Relaxed structures: TaTi3Si3Ge

Shear strain was applied to TaTi3Si3Ge between [100] and [010]. The strain is the decrease of the right angle between them, in hundredths of a radian. Indices refer to the conventional cell of the ordered crystal (Pm). Only the atoms relaxed in the strained cells.

TaTi3Si3Ge (Pm), relaxed in optB88-vdW (CP2K):
{"group": "Pm", "cell": {"a": 4.574, "b": 3.634, "c": 7.499, "beta": 90.01}, "sites": [["Ge", "1b", 0.9485, 0.5, 0.755], ["Si", "1a", 0.4486, 0, 0.7496], ["Si", "1a", 0.4493, 0, 0.2502], ["Si", "1b", 0.9496, 0.5, 0.2449], ["Ta", "1a", 0.9496, 0, 0.4894], ["Ti", "1a", 0.9496, 0, 0.0104], ["Ti", "1b", 0.4493, 0.5, 0.0005], ["Ti", "1b", 0.4494, 0.5, 0.5001]]}

TaTi3Si3Ge (Pm), +1.2% shear strain between [100] and [010], relaxed in PBEsol (Quantum ESPRESSO):
8
Lattice="4.4166 0.0265 -0.0045 -0.0215 -3.5793 0 0.01 0 -7.5115" pbc="T T T"
Ti 1.985 -1.778 -7.513
Ge 4.191 -1.764 -5.677
Si 1.992 0.012 -5.636
Ti 1.98 -1.778 -3.763
Ta 4.2 0.025 -3.694
Si 1.986 0.012 -1.877
Si 4.173 -1.765 -1.842
Ti 4.195 0.025 -0.07

TaTi3Si3Ge (Pm), +1.2% shear strain between [100] and [010], relaxed in optB88-vdW (CP2K):
8
Lattice="4.5911 0.0268 0.0169 -0.0223 -3.6152 -0.0001 -0.0262 0 -7.5335" pbc="T T T"
Ge 4.32 -1.782 -5.671
Si 2.027 0.012 -5.64
Ti 2.056 -1.796 -3.761
Ta 4.366 0.025 -3.669
Si 2.056 0.012 -1.878
Si 4.321 -1.782 -1.828
Ti 4.362 0.025 -0.062
Ti 2.052 -1.796 0.005

TaTi3Si3Ge (Pm), +2.4% shear strain between [100] and [010], relaxed in PBEsol (Quantum ESPRESSO):
8
Lattice="4.4166 0.053 -0.0045 -0.043 -3.5793 0 0.01 0 -7.5115" pbc="T T T"
Ti 1.974 -1.766 -7.512
Ge 4.181 -1.739 -5.677
Si 1.992 0.024 -5.636
Ti 1.969 -1.766 -3.763
Ta 4.199 0.05 -3.694
Si 1.986 0.024 -1.878
Si 4.164 -1.739 -1.842
Ti 4.195 0.05 -0.07

TaTi3Si3Ge (Pm), +2.4% shear strain between [100] and [010], relaxed in optB88-vdW (CP2K):
8
Lattice="4.5911 0.0535 0.0169 -0.0447 -3.6152 -0.0002 -0.0262 0 -7.5335" pbc="T T T"
Ge 4.308 -1.756 -5.671
Si 2.029 0.024 -5.64
Ti 2.042 -1.784 -3.76
Ta 4.362 0.051 -3.67
Si 2.056 0.024 -1.878
Si 4.316 -1.757 -1.829
Ti 4.361 0.051 -0.062
Ti 2.041 -1.784 0.004

TaTi3Si3Ge (Pm), +3.6% shear strain between [100] and [010], relaxed in PBEsol (Quantum ESPRESSO):
8
Lattice="4.4166 0.0795 -0.0045 -0.0644 -3.5793 0.0001 0.01 0 -7.5115" pbc="T T T"
Ti 1.964 -1.754 -7.513
Ge 4.17 -1.714 -5.677
Si 1.992 0.036 -5.636
Ti 1.958 -1.754 -3.763
Ta 4.198 0.075 -3.695
Si 1.986 0.036 -1.878
Si 4.155 -1.714 -1.842
Ti 4.195 0.075 -0.069

TaTi3Si3Ge (Pm), +3.6% shear strain between [100] and [010], relaxed in optB88-vdW (CP2K):
8
Lattice="4.5911 0.0803 0.0169 -0.067 -3.6152 -0.0002 -0.0262 0 -7.5335" pbc="T T T"
Ge 4.297 -1.731 -5.671
Si 2.029 0.036 -5.64
Ti 2.03 -1.772 -3.76
Ta 4.361 0.076 -3.67
Si 2.056 0.036 -1.878
Si 4.306 -1.731 -1.829
Ti 4.361 0.076 -0.061
Ti 2.029 -1.772 0.003
